Relaxed structures: GeBiSbTe4

In a sheet of GeBiSbTe4, every Sb atom was replaced by Sc or In. Each began in the structure of GeBiSbTe4, and the atoms and the in-plane lattice relaxed within its symmetry.

A sheet of GeBiSbTe4, relaxed in r2SCAN (VASP):
7
Lattice="4.3082 0 0 -2.1541 3.731 0 0 0 23.9431" pbc="T T F"
Te 0 0 6.505
Bi 2.154 1.244 8.261
Te 0 2.487 10.389
Ge 0 0 12.076
Te 2.154 1.244 13.751
Sb 0 2.487 15.755
Te 0 0 17.432

A sheet of GeBiSbTe4, relaxed in PBEsol (VASP):
7
Lattice="4.2525 0 0 -2.1263 3.6828 0 0 0 23.9431" pbc="T T F"
Te 0 0 6.54
Bi 2.126 1.228 8.307
Te 0 2.455 10.411
Ge 0 0 12.074
Te 2.126 1.228 13.731
Sb 0 2.455 15.71
Te 0 0 17.397

A sheet of GeBiSbTe4, relaxed in LDA (GPAW):
7
Lattice="4.2088 0 0 -2.1044 3.645 0 0 0 23.9431" pbc="T T F"
Te 0 0 6.586
Bi 2.104 1.215 8.342
Te 0 2.43 10.428
Ge 0 0 12.074
Te 2.104 1.215 13.713
Sb 0 2.43 15.677
Te 0 0 17.349

A sheet of GeBiScTe4, relaxed in r2SCAN (VASP):
7
Lattice="4.2686 0 0 -2.1343 3.6967 0 0 0 23.959" pbc="T T F"
Te 0 0 6.534
Bi 2.134 1.232 8.299
Te 0 2.464 10.45
Ge 0 0 12.1
Te 2.134 1.232 13.865
Sc 0 2.464 15.757
Te 0 0 17.205

A sheet of GeBiScTe4, relaxed in LDA (GPAW):
7
Lattice="4.1594 0 0 -2.0797 3.6021 0 0 0 23.959" pbc="T T F"
Te 0 0 6.609
Bi 2.08 1.201 8.379
Te 0 2.401 10.494
Ge 0 0 12.109
Te 2.08 1.201 13.84
Sc 0 2.401 15.672
Te 0 0 17.107

A sheet of GeBiInTe4, unstable to distortion according to a learned potential, relaxed in r2SCAN (VASP):
7
Lattice="4.3048 0 0 -2.1524 3.7281 0 0 0 24.0241" pbc="T T F"
Te 0 0 6.586
Bi 2.152 1.243 8.344
Te 0 2.485 10.474
Ge 0 0 12.139
Te 2.152 1.243 13.811
In 0 2.485 15.816
Te 0 0 17.271

A sheet of GeBiInTe4, unstable to distortion according to a learned potential, relaxed in PBEsol (VASP):
7
Lattice="4.2529 0 0 -2.1264 3.6831 0 0 0 24.0241" pbc="T T F"
Te 0 0 6.626
Bi 2.126 1.228 8.394
Te 0 2.455 10.5
Ge 0 0 12.143
Te 2.126 1.228 13.786
In 0 2.455 15.761
Te 0 0 17.23

A sheet of GeBiInTe4, unstable to distortion according to a learned potential, relaxed in LDA (GPAW):
7
Lattice="4.2046 0 0 -2.1023 3.6413 0 0 0 24.0241" pbc="T T F"
Te 0 0 6.669
Bi 2.102 1.214 8.429
Te 0 2.428 10.519
Ge 0 0 12.146
Te 2.102 1.214 13.776
In 0 2.428 15.725
Te 0 0 17.177
